Trigonal MgY2HfO6 from first principles

The starting structure is a calculated one from the Alexandria database (agm004948287).

Method
PBEsol: plane-wave DFT (VASP), gave the structure
HSE06: hybrid DFT (VASP), at the PBEsol geometry
SevenNet-l3i5: machine-learned potential, relaxed for itself
r2SCAN: meta-GGA DFT (VASP), relaxed for itself

Computing times, on virtual CPUs of a shared AMD EPYC server
Method | k-points | One run
PBEsol (VASP) | 5×5×5 | 2.1 min on 1 CPU
r2SCAN (VASP) | 5×5×5 | 3.6 min on 2 CPUs
MS0 (VASP) | 5×5×5 | 4.6 min on 1 CPU
HSE06 (VASP) | 3×3×3 | 6.9 min on 8 CPUs
DD-r2SCANH (VASP) | 3×3×3 | 5.7 min on 8 CPUs
RPA@r2SCAN (VASP) | n/a | 74 min on 16 CPUs
HSE06+BSE (VASP) | 5×5×5 | 13 min on 16 CPUs
SevenNet-l3i5 | n/a | under 1 s on 1 CPU
One run is the wall time to compute the 10-atom cell from scratch, at fixed geometry with those k-points, plus any analysis of its bands, orbitals and charges, which differs between methods. One run of DD-r2SCANH (VASP) leaves out the run for its permittivity. The time of a method with +BSE in its name includes its semilocal bands and screening, but not the run whose gap it borrows. The RPA's time for a cell covers about twenty starts of its program, on the primitive cell and several k-meshes, which count as one run.

Optical values are for the mean permittivity over polarisations, from direct transitions, broadened by 0.1 eV or more, and lack excitons, local fields and phonons. They have a k-mesh of their own (10×10×10), which can leave them a few per cent off. For HSE06 they come from the transitions of PBEsol, all moved by the difference between the direct gaps, which can jump by a few tenths of an eV where that gap changes its k-point or its bands. The onset of absorption is not the band gap. In tests on known crystals, it was typically 23% too low in PBEsol and 8% too low in r2SCAN, but 9% too high with the hybrid HSE06. In tests on transparent crystals, the index at 589 nm was typically 11% too high in PBEsol and 6% too high in r2SCAN, and 3 or 4% off with the hybrid HSE06. In tests on known crystals, the index and extinction at 193 nm were typically 0.1 off, and at times 0.6. A method whose gap is too narrow can find absorption in a crystal that is really transparent at that wavelength.

Structure
Trigonal, R3 (No. 146, hexagonal axes), with a = 5.521 Å, c = 14.209 Å
O 9b (0.0605, 0.3508, 0.2846), 9b (0.3058, 0.2711, 0.1191)
Mg 3a (0, 0, 0.7191)
Y 3a (0, 0, 0.9994), 3a (0, 0, 0.4984)
Hf 3a (0, 0, 0.2176)

Y has 6 O at 2.21 to 2.36 Å; Hf has 6 O at 2.03 to 2.13 Å; Mg has 6 O at 2.07 to 2.18 Å.

Stability
At 0 K, SevenNet-l3i5 finds no imaginary vibration in a supercell of 80 atoms. The RPA's numerical error is about 5 meV per atom in a crystal with a clear gap and 15 in one without, or at times three times that, so it doesn't resolve smaller differences. In RPA@r2SCAN (VASP), at the PBEsol geometry and so with some strain energy, this crystal's formation energy from the elements is −3.664 eV/atom.

Properties
Property | Method and value
Band gap (eV) | PBEsol gives 4.75, HSE06 gives 6.47, r2SCAN gives 5.42
Formation energy (eV/atom) | PBEsol gives −3.480, SevenNet-l3i5 gives −3.350, r2SCAN gives −3.715
Volume per atom (Å³) | PBEsol gives 12.50, SevenNet-l3i5 gives 13.06, r2SCAN gives 12.61
Onset of strong absorption (10 per μm), in eV | PBEsol gives 5.10, HSE06 gives 6.77, r2SCAN gives 5.73
Reflectance at 589 nm (%) | PBEsol gives 13.2, HSE06 gives 10.9, r2SCAN gives 11.2
Refractive index at 589 nm | PBEsol gives 2.14, HSE06 gives 1.98, r2SCAN gives 2.01
Extinction coefficient at 193 nm | PBEsol gives 1.16, HSE06 gives 0.00, r2SCAN gives 0.57
Bulk modulus (GPa) | SevenNet-l3i5 gives 128
Harmonic-mean electron mass (m_e) | PBEsol gives 0.544

In PBEsol the gap is direct; the valence edge is mainly O p. Excitons were added by the Bethe-Salpeter equation (HSE06+BSE, in VASP), on PBEsol bands moved rigidly to the gap of HSE06. In tests, such excitons' binding energies lay up to 35% above those of published calculations. The ions are held still. In a polar crystal their screening weakens the real binding, at times severalfold if it is well under 1 eV. The equation's k-mesh and limited bands can put its refractive index 5% off, or 10% near the absorption edge. HSE06's gap is often 1 to 3 eV too narrow in a wide-gap crystal, and about 1 eV in a thin film, which puts the excitons too low by as much, and an index up to 15% too high. In HSE06+BSE, the lowest direct exciton's binding energy is 0.71 eV, the lowest bright exciton's energy is 5.87 eV, the onset of strong absorption is 5.78 eV and the mean refractive index at 589 nm is 2.06. The binding energy counts from the smallest direct gap, and that exciton is dark or weak.